AgIn2AsS2 (I-4m2)

The starting structure is a calculated one, made by putting other elements into a structure from the Materials Project or the Crystallography Open Database and relaxing it with the learned potential PET-OMat.

How was it computed?
We optimised the atoms and lattice with plane-wave r2SCAN in VASP, keeping the symmetry. We then ran the hybrid HSE06 (VASP) on the result. For comparison we relaxed it with PBEsol (Quantum ESPRESSO).

Computing times, on virtual CPUs of a shared Intel Xeon server
Method | k-points | One run
r2SCAN (VASP) | 9×9×9 | not given
r2SCAN (GPAW) | 9×9×9 | 8.9 min on 8 CPUs
PBEsol (Quantum ESPRESSO) | 9×9×9 | not given
r2SCAN+D3(BJ) (GPAW) | 9×9×9 | 15 min on 4 CPUs
rMGGAC (VASP) | 9×9×9 | not given
Hartree-Fock (VASP) | 5×5×5 | not given
HSE06 (VASP) | 8×8×8 | not given
One run is the wall time to compute the 6-atom cell from scratch, at fixed geometry with those k-points, plus any analysis of its bands, orbitals and charges, which differs between methods. HSE06 (VASP) takes its exact exchange from every second k-point along each axis.

The formation energy's elemental references include the S8 molecule.

Where are the atoms?
data_AgIn2AsS2
_symmetry_space_group_name_H-M 'I-4m2'
_symmetry_Int_Tables_number 119
_cell_length_a 4.17
_cell_length_b 4.17
_cell_length_c 17.872
_cell_angle_alpha 90
_cell_angle_beta 90
_cell_angle_gamma 90
loop_
_atom_site_label
_atom_site_fract_x
_atom_site_fract_y
_atom_site_fract_z
S1 0.5 0 0.0831
As1 0 0.5 0.25
Ag1 0 0 0
In1 0 0 0.3375

What is known of its stability?
At 0 K, r2SCAN finds no imaginary vibration at the zone centre.

What does the calculation predict?
Property | r2SCAN | HSE06 | PBEsol
Band gap (eV) | 0.25 | 0.82 | 0.00
Formation energy (eV/atom) | −0.491 | n/a | −0.331
Volume per atom (Å³) | 25.89 | n/a | 25.32
Bulk modulus (GPa) | n/a | n/a | 60
Shear modulus (GPa) | n/a | n/a | 19

The r2SCAN gap is so narrow that the bands may be crossed or inverted. Hartree-Fock typically makes a semiconductor's gap 5.9 eV too wide. Hartree-Fock in the program VASP disagrees on the band gap, giving 6.73 eV.